Relaxed structures: MgTiO3

In MgTiO3, one Ti atom in 8 was replaced by Gd or Er. All runs used one cell of 40 atoms, in which the atoms and the lattice relaxed.

Gd substituting for Ti in MgTiO3 (R-3), 1 in 8, spin-polarized, relaxed in PBEsol:
{"group": "R3", "cell": {"a": 10.239, "c": 13.865}, "sites": [["Gd", "3a", 0, 0, 0.3674], ["Mg", "3a", 0, 0, 0.1465], ["Mg", "3a", 0, 0, 0.8556], ["Mg", "9b", 0.0021, 0.5008, 0.8571], ["Mg", "9b", 0.1694, 0.3419, 0.4789], ["O", "9b", 0.0027, 0.1761, 0.0781], ["O", "9b", 0.0086, 0.684, 0.0781], ["O", "9b", 0.0156, 0.1578, 0.7457], ["O", "9b", 0.0204, 0.8469, 0.5837], ["O", "9b", 0.0227, 0.3459, 0.5871], ["O", "9b", 0.1488, 0.4583, 0.0827], ["O", "9b", 0.1589, 0.6777, 0.5867], ["O", "9b", 0.1681, 0.1504, 0.251], ["Ti", "3a", 0, 0, 0.6439], ["Ti", "9b", 0.0064, 0.5001, 0.6442], ["Ti", "9b", 0.1645, 0.831, 0.6888]]}

Gd substituting for Ti in MgTiO3 (R-3), 1 in 8, spin-polarized, relaxed in r2SCAN:
{"group": "R3", "cell": {"a": 10.252, "c": 13.887}, "sites": [["Gd", "3a", 0, 0, 0.3704], ["Mg", "3a", 0, 0, 0.1482], ["Mg", "3a", 0, 0, 0.855], ["Mg", "9b", 0.0026, 0.5009, 0.8568], ["Mg", "9b", 0.1694, 0.3427, 0.4793], ["O", "9b", 0.0025, 0.1749, 0.0785], ["O", "9b", 0.0082, 0.6584, 0.7445], ["O", "9b", 0.0153, 0.1579, 0.7455], ["O", "9b", 0.0198, 0.8469, 0.5826], ["O", "9b", 0.0224, 0.3461, 0.5872], ["O", "9b", 0.1466, 0.4563, 0.0832], ["O", "9b", 0.1596, 0.6779, 0.5864], ["O", "9b", 0.168, 0.1511, 0.2512], ["Ti", "3a", 0, 0, 0.6433], ["Ti", "9b", 0.0057, 0.5008, 0.6437], ["Ti", "9b", 0.1654, 0.8313, 0.689]]}

Er substituting for Ti in MgTiO3 (R-3), 1 in 8, spin-polarized, relaxed in PBEsol:
{"group": "R3", "cell": {"a": 10.202, "c": 13.895}, "sites": [["Er", "3a", 0, 0, 0.3572], ["Mg", "3a", 0, 0, 0.1425], ["Mg", "3a", 0, 0, 0.8552], ["Mg", "9b", 0.0002, 0.4998, 0.8561], ["Mg", "9b", 0.1679, 0.3382, 0.4789], ["O", "9b", 0.0048, 0.1802, 0.0783], ["O", "9b", 0.0082, 0.6848, 0.0792], ["O", "9b", 0.0136, 0.1576, 0.7464], ["O", "9b", 0.0204, 0.8457, 0.5861], ["O", "9b", 0.0217, 0.3451, 0.5871], ["O", "9b", 0.1578, 0.6768, 0.5869], ["O", "9b", 0.1586, 0.4692, 0.0826], ["O", "9b", 0.1665, 0.1503, 0.2508], ["Ti", "3a", 0, 0, 0.6445], ["Ti", "9b", 0.0013, 0.5029, 0.3559], ["Ti", "9b", 0.0072, 0.5001, 0.6451]]}

Er substituting for Ti in MgTiO3 (R-3), 1 in 8, spin-polarized, relaxed in r2SCAN:
{"group": "R3", "cell": {"a": 10.206, "c": 13.919}, "sites": [["Er", "3a", 0, 0, 0.3569], ["Mg", "3a", 0, 0, 0.1423], ["Mg", "3a", 0, 0, 0.8548], ["Mg", "9b", 0.0002, 0.4998, 0.8553], ["Mg", "9b", 0.1676, 0.3379, 0.4795], ["O", "9b", 0.005, 0.1799, 0.0784], ["O", "9b", 0.0083, 0.6843, 0.0794], ["O", "9b", 0.0132, 0.1578, 0.7467], ["O", "9b", 0.0197, 0.8451, 0.5862], ["O", "9b", 0.0211, 0.3446, 0.587], ["O", "9b", 0.1582, 0.6766, 0.5868], ["O", "9b", 0.1595, 0.4708, 0.0828], ["O", "9b", 0.1661, 0.1506, 0.2508], ["Ti", "3a", 0, 0, 0.6443], ["Ti", "9b", 0.0013, 0.503, 0.3563], ["Ti", "9b", 0.0072, 0.5001, 0.6448]]}
